Crystal record: C12Br8N4S2 (C2/m)

C12Br8N4S2 was modelled from C12H8N4O2 (C2/m) by replacing H by Cl, then replacing O by S, then replacing Cl by Br.

Method
We optimised the atoms and lattice with plane-wave r2SCAN+D3(BJ) in our DFT code, keeping the symmetry. For comparison we relaxed it with rVV10 (our DFT code).

Computing times, on virtual CPUs of a shared AMD EPYC server
Method | k-points | One run
r2SCAN+D3(BJ) (our DFT code) | 6×6×3 | 1.8 min on 2 CPUs
r2SCAN+D3(BJ) (VASP) | 6×6×3 | not given
rVV10 (our DFT code) | 6×6×3 | 2 min on 1 CPU
r2SCAN+rVV10 (our DFT code) | 6×6×3 | 70 s on 2 CPUs
HSE06+D3(BJ) (our DFT code) | 6×6×3 | 2.4 min on 12 CPUs
One run is the wall time to compute the 26-atom cell from scratch, at fixed geometry with those k-points, plus any analysis of its bands, orbitals and charges, which differs between methods.

A machine-learned potential finds that this structure, once disturbed, distorts and gains at least 56 meV per atom. The formation energy's elemental references include the Br2 molecule, diamond-cubic C and the S8 molecule. The density of states is a broadened average over interpolated bands, and can be 20% or more from the value at the Fermi level itself.

Structure
data_C12Br8N4S2
_symmetry_space_group_name_H-M 'C2/m'
_symmetry_Int_Tables_number 12
_cell_length_a 10.156
_cell_length_b 7.121
_cell_length_c 13.322
_cell_angle_alpha 90
_cell_angle_beta 92.48
_cell_angle_gamma 90
loop_
_atom_site_label
_atom_site_fract_x
_atom_site_fract_y
_atom_site_fract_z
Br1 0.1822 0 0.5202
Br2 0.0318 0 0.764
Br3 0.1902 0 0.0247
Br4 0.5075 0 0.1249
C1 0.5651 0 0.409
C2 0.4261 0 0.4031
C3 0.3664 0 0.4964
C4 0.1516 0 0.2398
C5 0.2377 0 0.161
C6 0.363 0 0.2071
N1 0.3472 0 0.3106
N2 0.2164 0 0.3261
S1 0.666 0 0.3076

Properties
Property | Method and value
Formation energy (eV/atom) | r2SCAN+D3(BJ) gives 0.346, rVV10 gives 0.292
Volume per atom (Å³) | r2SCAN+D3(BJ) gives 18.51, rVV10 gives 18.20
Density of states within 0.4 eV of E_F (states/eV per atom) | r2SCAN+D3(BJ) gives 0.24

It has no band gap in r2SCAN+D3(BJ), and the states at the Fermi level are mainly S p and Br p. It has none in HSE06+D3(BJ) either.

Stability
In r2SCAN+D3(BJ) it is unstable against its elements.